Crystal record: VMo3Ge8 (Immm)

VMo3Ge8 was built from MoGe2 (I4/mmm) by replacing 25% of the Mo by V in an ordered pattern.

How was it computed?
r2SCAN: meta-GGA DFT (VASP), gave the structure
PBEsol: plane-wave DFT (GPAW), relaxed for itself
PET-OMAD-S: machine-learned potential, relaxed for itself

Computing times, on virtual CPUs of a shared Intel Xeon server
Method | k-points | One run
r2SCAN (VASP) | 8×8×8 | not given
r2SCAN (GPAW) | 8×8×8 | 6.5 min on 8 CPUs
PBEsol (GPAW) | 8×8×8 | 2.5 min on 8 CPUs
MS2 (VASP) | 8×8×8 | not given
mBEEF (VASP) | 8×8×8 | not given
PET-OMAD-S | n/a | under 1 s on 1 CPU
One run is the wall time to compute the 12-atom cell from scratch, at fixed geometry with those k-points, plus any analysis of its bands, orbitals and charges, which differs between methods.

The density of states is a broadened average over interpolated bands, and can be 20% or more from the value at the Fermi level itself.

Where are the atoms?
The crystal is orthorhombic (Immm). Its primitive cell in POSCAR format:
VMo3Ge8
1.0
-3.3028 3.3028 0
1.6523 4.955 -4.1001
-1.6523 -4.955 -4.1001
Ge V Mo
8 1 3
Direct
0.2471 0.914 0.4081
0.5 0.1601 0.1601
0.7529 0.4081 0.914
0 0.6644 0.6644
0.7529 0.086 0.5919
0 0.3356 0.3356
0.2471 0.5919 0.086
0.5 0.8399 0.8399
0 0 0
0.2495 0.2505 0.7495
0.5 0.5 0.5
0.7505 0.7495 0.2505

What does the calculation predict?
Formation energy (eV/atom): r2SCAN gives −0.099, PBEsol gives −0.254, PET-OMAD-S gives −0.237
Volume per atom (Å³): r2SCAN gives 14.91, PBEsol gives 14.72, PET-OMAD-S gives 14.67
Bulk modulus (GPa): PET-OMAD-S gives 162
Density of states within 0.4 eV of E_F (states/eV per atom): r2SCAN gives 0.31, PBEsol gives 0.34

It has no band gap in r2SCAN, and the states at the Fermi level are mainly Mo d and V d.

What is known of its stability?
At 0 K, PET-OMAD-S finds no imaginary vibration in a supercell of 24 atoms.